Computed properties of Zr2Ni2Li (P4/mbm)

This crystal was derived from Zr2Ni2Ag (P4/mbm) by replacing Ag by Li.

Method
r2SCAN: meta-GGA DFT (VASP), gave the structure
HSE06: hybrid DFT (VASP), at the r2SCAN geometry
PBEsol: plane-wave DFT (VASP), relaxed for itself
SevenNet-l3i5: machine-learned potential, relaxed for itself

Computing times, on virtual CPUs of a shared Intel Xeon server
Method | k-points | One run
r2SCAN (VASP) | 4×4×9 | not given
r2SCAN (GPAW) | 4×4×9 | 3.3 min on 8 CPUs
PBEsol (VASP) | 4×4×9 | not given
r2SCAN+rVV10 (VASP) | 4×4×9 | not given
HSE06 (VASP) | 4×4×10 | not given
HSE03 (VASP) | 4×4×10 | not given
SevenNet-l3i5 | n/a | under 1 s on 1 CPU
PBEsol+DMFT (w2dynamics) | 12×6×6 | not given
One run is the wall time to compute the 10-atom cell from scratch, at fixed geometry with those k-points, plus any analysis of its bands, orbitals and charges, which differs between methods. HSE06 (VASP) takes its exact exchange from every second k-point along each axis. HSE03 (VASP) takes its exact exchange from every second k-point along each axis. DMFT's k-points and times are for primitive cells, which can have fewer atoms, and one run covers its bands and all the iterations of its loop.

The properties listed below are for a state with no moment on Ni. HSE06 tends to make a metal's bands too wide and its moments too large, so a GGA is often nearer to measurement. The density of states is a broadened average over interpolated bands, and can be 20% or more from the value at the Fermi level itself. The k-mesh alone can make changes of about 3% in the density of states, so its trend here is hardly resolved.

Structure
The crystal is tetragonal (P4/mbm). Its primitive cell in extended XYZ format, in Å:
10
Lattice="7.2644 0 0 0 7.2644 0 0 0 3.1535" pbc="T T T"
Ni 2.689 6.321 1.577
Ni 4.575 0.943 1.577
Ni 0.943 2.689 1.577
Ni 6.321 4.575 1.577
Zr 1.196 4.828 0
Zr 6.069 2.436 0
Zr 2.436 1.196 0
Zr 4.828 6.069 0
Li 0 0 1.577
Li 3.632 3.632 1.577

Properties
Property | r2SCAN | HSE06 | PBEsol | SevenNet-l3i5
Formation energy (eV/atom) | −0.262 | n/a | −0.266 | −0.297
Volume per atom (Å³) | 16.64 | n/a | 16.25 | 16.70
Bulk modulus (GPa) | n/a | n/a | n/a | 117
Density of states within 0.4 eV of E_F (states/eV per atom) | 0.71 | 0.54 | 0.80 | n/a

It has no band gap in r2SCAN, and the states at the Fermi level are mainly Zr d and Ni d. It has none in HSE06 or HSE03 either. Dynamical mean-field theory (PBEsol+DMFT in w2dynamics; U = 8.5 eV and J = 0.93 eV on Ni d) describes the paramagnet at 600 K. Such results depend on U and J. The paramagnet is a Fermi liquid. It has a mass enhancement of 1.1 and no large unscreened d moment.

Stability
At 0 K, SevenNet-l3i5 finds it unstable, with imaginary vibration in a supercell of 40 atoms (down to 27i cm⁻¹).